Crystal record: NaAgS (P-6m2)

This crystal was modelled from RbAgS (P-6m2) by replacing Rb by Na.

Method
The geometry is from r2SCAN (VASP, 450 eV cutoff) under symmetry constraints. Single-point runs followed with the hybrid HSE06 (VASP). Values from PBEsol (VASP) and the machine-learned potential MACE-MPA-0 follow a separate relaxation.

Computing times, on virtual CPUs of a shared Intel Xeon server
Method | k-points | One run
r2SCAN (VASP) | 10×10×8 | not given
r2SCAN (GPAW) | 10×10×8 | 1.7 min on 2 CPUs
PBEsol (VASP) | 10×10×8 | not given
MS0 (VASP) | 10×10×8 | not given
HSE06 (VASP) | 6×6×4 | not given
MACE-MPA-0 | n/a | under 1 s on 1 CPU
One run is the wall time to compute the 3-atom cell from scratch, at fixed geometry with those k-points, plus any analysis of its bands, orbitals and charges, which differs between methods.

A machine-learned potential finds that this structure, once disturbed, distorts and gains at least 29 meV per atom. The formation energy's elemental references include the S8 molecule. The density of states is a broadened average over interpolated bands, and can be 20% or more from the value at the Fermi level itself.

Properties
Property | Method and value
Band gap (eV) | r2SCAN gives 0.13, HSE06 gives 0.68, PBEsol gives 0.00
Formation energy (eV/atom) | r2SCAN gives −0.664, PBEsol gives −0.547, MACE-MPA-0 gives −0.547
Volume per atom (Å³) | r2SCAN gives 21.10, PBEsol gives 20.78, MACE-MPA-0 gives 22.52
Bulk modulus (GPa) | PBEsol gives 43, MACE-MPA-0 gives 36
Density of states at E_F (states/eV per atom) | PBEsol gives 0.05
Shear modulus (GPa) | PBEsol gives 10, MACE-MPA-0 gives 5
Debye temperature from elasticity (K) | PBEsol gives 181, MACE-MPA-0 gives 132
Highest phonon at Γ (cm⁻¹) | PBEsol gives 224, MACE-MPA-0 gives 201

Stability
At 0 K, PBEsol finds no imaginary vibration at the zone centre, though MACE-MPA-0 finds it unstable, with imaginary vibration in a supercell of 24 atoms (down to 38i cm⁻¹).

Structure
The crystal is hexagonal (P-6m2). Its primitive cell in POSCAR format:
NaAgS
1.0
4.2656 0 0
-2.1328 3.6941 0
0 0 4.0164
S Na Ag
1 1 1
Direct
0.6667 0.3333 0.5
0 0 0
0.3333 0.6667 0.5